Relaxed structures: RuP2

In RuP2, one Ru atom in 8 was replaced by Mn, Co or Rh. All runs used one cell of 24 atoms, in which the atoms and the lattice relaxed.

Mn substituting for Ru in RuP2 (Pnnm), 1 in 8, spin-polarized, relaxed in PBE:
{"group": "C2/m", "cell": {"a": 10.273, "b": 11.492, "c": 7.831, "beta": 130.92}, "sites": [["Mn", "2a", 0, 0, 0], ["P", "4i", 0.2332, 0, 0.6276], ["P", "4i", 0.234, 0.5, 0.6295], ["P", "8j", 0.1033, 0.1199, 0.8736], ["P", "8j", 0.1064, 0.3747, 0.8738], ["P", "8j", 0.2325, 0.2499, 0.6276], ["Ru", "2b", 0, 0.5, 0], ["Ru", "4g", 0, 0.2483, 0], ["Ru", "4h", 0, 0.1243, 0.5], ["Ru", "4h", 0, 0.3753, 0.5]]}

Co substituting for Ru in RuP2 (Pnnm), 1 in 8, spin-polarized, relaxed in PBE:
{"group": "C2/m", "cell": {"a": 10.233, "b": 11.575, "c": 7.798, "beta": 130.96}, "sites": [["Co", "2a", 0, 0, 0], ["P", "4i", 0.1019, 0, 0.3661], ["P", "4i", 0.107, 0.5, 0.3748], ["P", "8j", 0.1047, 0.2506, 0.3716], ["P", "8j", 0.2277, 0.1204, 0.1258], ["P", "8j", 0.233, 0.3762, 0.1262], ["Ru", "2b", 0, 0.5, 0], ["Ru", "4g", 0, 0.2525, 0], ["Ru", "4h", 0, 0.1244, 0.5], ["Ru", "4h", 0, 0.3765, 0.5]]}

Rh substituting for Ru in RuP2 (Pnnm), 1 in 8, relaxed in PBE:
{"group": "C2/m", "cell": {"a": 10.298, "b": 11.618, "c": 7.837, "beta": 131.01}, "sites": [["P", "4i", 0.1043, 0.5, 0.3722], ["P", "4i", 0.1066, 0, 0.3765], ["P", "8j", 0.1051, 0.2504, 0.3723], ["P", "8j", 0.2327, 0.3763, 0.127], ["P", "8j", 0.2332, 0.1259, 0.1275], ["Rh", "2a", 0, 0, 0], ["Ru", "2b", 0, 0.5, 0], ["Ru", "4g", 0, 0.2516, 0], ["Ru", "4h", 0, 0.124, 0.5], ["Ru", "4h", 0, 0.3758, 0.5]]}
